Relaxed structures: AlNbO4

In AlNbO4, every Al atom was replaced by Ti, In or La. Each began in the structure of AlNbO4, and the atoms and the lattice relaxed within its symmetry.

TiNbO4 (P21/c), spin-polarized, unstable to distortion according to a learned potential, relaxed in PBE (VASP):
{"group": "P2_1/c", "cell": {"a": 4.993, "b": 5.006, "c": 4.995, "beta": 90.05}, "sites": [["Nb", "2a", 0, 0, 0], ["O", "4e", 0.1597, 0.6572, 0.8441], ["O", "4e", 0.3392, 0.1614, 0.8377], ["Ti", "2d", 0.5, 0, 0.5]]}

InNbO4 (P21/c), unstable to distortion according to a learned potential, relaxed in PBE (VASP):
{"group": "P2_1/c", "cell": {"a": 5.299, "b": 5.081, "c": 5.254, "beta": 96.29}, "sites": [["In", "2d", 0.5, 0, 0.5], ["Nb", "2a", 0, 0, 0], ["O", "4e", 0.1299, 0.1743, 0.6926], ["O", "4e", 0.3334, 0.6495, 0.6285]]}

LaNbO4 (P21/c), unstable to distortion according to a learned potential, relaxed in PBE (VASP):
{"group": "P2_1/c", "cell": {"a": 5.911, "b": 5.221, "c": 5.843, "beta": 106.56}, "sites": [["La", "2d", 0.5, 0, 0.5], ["Nb", "2a", 0, 0, 0], ["O", "4e", 0.1066, 0.2287, 0.2928], ["O", "4e", 0.3197, 0.6356, 0.6028]]}

TiNbO4 (P21/c), held on the lattice of AlNbO4, spin-polarized, relaxed in PBE (VASP):
{"group": "P2_1/c", "cell": {"a": 4.851, "b": 4.911, "c": 4.859, "beta": 91.48}, "sites": [["Nb", "2a", 0, 0, 0], ["O", "4e", 0.1579, 0.6553, 0.853], ["O", "4e", 0.3425, 0.1614, 0.8339], ["Ti", "2d", 0.5, 0, 0.5]]}
